Crystal record: SnZn5Se2Te4 (P3m1)

This crystal was built from MgZn5Se2Te4 (P3m1; itself made from ZnTe by substitution) by replacing Mg by Sn.

How was it computed?
r2SCAN: meta-GGA DFT (VASP), gave the structure
HSE06: hybrid DFT (VASP), relaxed for itself
PBEsol: plane-wave DFT (GPAW), relaxed for itself

Computing times, on virtual CPUs of a shared Intel Xeon server
Method | k-points | One run
r2SCAN (VASP) | 8×8×1 | not given
r2SCAN (GPAW) | 8×8×1 | 22 min on 8 CPUs
PBEsol (GPAW) | 8×8×1 | 3.3 min on 2 CPUs
SCAN (VASP) | 8×8×1 | not given
MVS (VASP) | 8×8×1 | not given
PBEsol0 (VASP) | 4×4×1 | not given
HSE06 (VASP) | 4×4×1 | not given
One run is the wall time to compute the 12-atom cell from scratch, at fixed geometry with those k-points, plus any analysis of its bands, orbitals and charges, which differs between methods. Semilocal runs correct the energies, forces and stresses of HSE06 (VASP) for a coarse k-mesh, and a single run's time leaves them out.

A machine-learned potential finds that this structure, once disturbed, distorts and gains at least 31 meV per atom. Spin-orbit coupling is left out of the properties listed below, though the crystal holds Te. The HSE06 k-mesh is coarse, which can put its gap about 0.1 eV off.

Where are the atoms?
data_SnZn5Se2Te4
_symmetry_space_group_name_H-M 'P3m1'
_symmetry_Int_Tables_number 156
_cell_length_a 4.217
_cell_length_b 4.217
_cell_length_c 22.314
_cell_angle_alpha 90
_cell_angle_beta 90
_cell_angle_gamma 120
loop_
_atom_site_label
_atom_site_fract_x
_atom_site_fract_y
_atom_site_fract_z
Sn1 0.3333 0.6667 0.3418
Zn1 0.3333 0.6667 0.9833
Zn2 0.6667 0.3333 0.1439
Zn3 0.6667 0.3333 0.537
Zn4 0.3333 0.6667 0.6785
Zn5 0.6667 0.3333 0.821
Se1 0.6667 0.3333 0.6489
Se2 0.3333 0.6667 0.7912
Te1 0.3333 0.6667 0.1038
Te2 0.6667 0.3333 0.2643
Te3 0.3333 0.6667 0.494
Te4 0.6667 0.3333 0.9424

What does the calculation predict?
Property | r2SCAN | HSE06 | PBEsol
Band gap (eV) | 0.07 | 0.54 | 0.00
Formation energy (eV/atom) | −0.516 | −0.548 | −0.373
Volume per atom (Å³) | 28.64 | 29.00 | 27.83
Harmonic-mean electron mass (m_e) | n/a | 0.724 | n/a

The hybrid PBEsol0 in the program VASP disagrees on the band gap, giving 1.08 eV.

What is known of its stability?
At 0 K, the machine-learned potential PET-MAD-S 1.6 finds no imaginary vibration in a supercell of 48 atoms.